Crystal record: Zr5C2N3 (C2/m)

The starting structure is that of ZrN (Fm-3m), with 2/5 of the N replaced by C in one ordered arrangement.

Method
Structure relaxed by PBEsol in the program VASP. Relaxed separately: the machine-learned potential PET-MAD-S 1.6.

Computing times, on virtual CPUs of a shared server
Method | k-points | One run
PBEsol (VASP) | 9×9×7 | 6.3 min on 2 CPUs
r2SCAN (VASP) | 9×9×7 | 4.4 min on 12 CPUs
PET-MAD-S 1.6 | n/a | under 1 s on 1 CPU
One run is the wall time to compute the 10-atom cell from scratch, at fixed geometry with those k-points, plus any analysis of its bands, orbitals and charges, which differs between methods.

The density of states is a broadened average over interpolated bands, and can be 20% or more from the value at the Fermi level itself. The formation energy's elemental references include diamond-cubic C.

Structure
The crystal is monoclinic (C2/m). Its primitive cell in POSCAR format:
Zr5C2N3
1.0
5.1539 -2.2975 0.0011
5.1539 2.2975 0.0011
-5.1527 0 5.1472
C N Zr
2 3 5
Direct
0.5994 0.5994 0.9004
0.4006 0.4006 0.0996
0.7981 0.7981 0.6985
0.2019 0.2019 0.3015
0 0 0.5
0.1004 0.1004 0.899
0.8996 0.8996 0.101
0.6976 0.6976 0.2973
0.5 0.5 0.5
0.3024 0.3024 0.7027

Properties
Property | Method and value
Formation energy (eV/atom) | PBEsol gives −1.599, PET-MAD-S 1.6 gives −1.670
Volume per atom (Å³) | PBEsol gives 12.19, PET-MAD-S 1.6 gives 12.52
Bulk modulus (GPa) | PET-MAD-S 1.6 gives 215
Density of states at E_F (states/eV per atom) | PBEsol gives 0.28
Highest phonon at Γ (cm⁻¹) | PBEsol gives 587, PET-MAD-S 1.6 gives 554

It has no band gap in PBEsol, and the states at the Fermi level are mainly Zr d.

Stability
At 0 K, PBEsol finds no imaginary vibration at the zone centre.